Relaxed structures: HgSnSeTe

The crystal structure of HgSnSeTe was changed from Amm2 to P4/mmm or R3m. The composition was held, and the atoms and the lattice relaxed within each structure's symmetry.

HgSnSeTe (Amm2), unstable to distortion according to a learned potential, relaxed in r2SCAN+rVV10 (our DFT code):
{"group": "Amm2", "cell": {"a": 4.186, "b": 4.082, "c": 13.285}, "sites": [["Hg", "2b", 0.5, 0, 0.6306], ["Se", "2a", 0, 0, 0.1387], ["Sn", "2a", 0, 0, 0.3389], ["Te", "2b", 0.5, 0, 0.8918]]}

HgSnSeTe (Amm2), unstable to distortion according to a learned potential, relaxed in LDA (SIESTA):
{"group": "Amm2", "cell": {"a": 4.207, "b": 4.034, "c": 12.551}, "sites": [["Hg", "2b", 0.5, 0, 0.6321], ["Se", "2a", 0, 0, 0.1303], ["Sn", "2a", 0, 0, 0.3439], ["Te", "2b", 0.5, 0, 0.8937]]}

HgSnSeTe (P4/mmm), relaxed in r2SCAN+rVV10 (our DFT code):
{"group": "P4/mmm", "cell": {"a": 4.181, "c": 6.224}, "sites": [["Hg", "1a", 0, 0, 0], ["Se", "1b", 0, 0, 0.5], ["Sn", "1d", 0.5, 0.5, 0.5], ["Te", "1c", 0.5, 0.5, 0]]}

HgSnSeTe (P4/mmm), relaxed in rVV10 (our DFT code):
{"group": "P4/mmm", "cell": {"a": 4.282, "c": 6.366}, "sites": [["Hg", "1a", 0, 0, 0], ["Se", "1b", 0, 0, 0.5], ["Sn", "1d", 0.5, 0.5, 0.5], ["Te", "1c", 0.5, 0.5, 0]]}

HgSnSeTe (P4/mmm), relaxed in LDA (SIESTA):
{"group": "P4/mmm", "cell": {"a": 4.165, "c": 6.062}, "sites": [["Hg", "1a", 0, 0, 0], ["Se", "1b", 0, 0, 0.5], ["Sn", "1d", 0.5, 0.5, 0.5], ["Te", "1c", 0.5, 0.5, 0]]}

HgSnSeTe (R3m), relaxed in r2SCAN+rVV10 (our DFT code):
{"group": "R3m", "cell": {"a": 4.252, "c": 20.638}, "sites": [["Hg", "3a", 0, 0, 0.0049], ["Se", "3a", 0, 0, 0.7501], ["Sn", "3a", 0, 0, 0.4946], ["Te", "3a", 0, 0, 0.2503]]}

HgSnSeTe (R3m), relaxed in LDA (SIESTA):
{"group": "R3m", "cell": {"a": 4.227, "c": 20.267}, "sites": [["Hg", "3a", 0, 0, 0.0052], ["Se", "3a", 0, 0, 0.7465], ["Sn", "3a", 0, 0, 0.4949], ["Te", "3a", 0, 0, 0.2534]]}
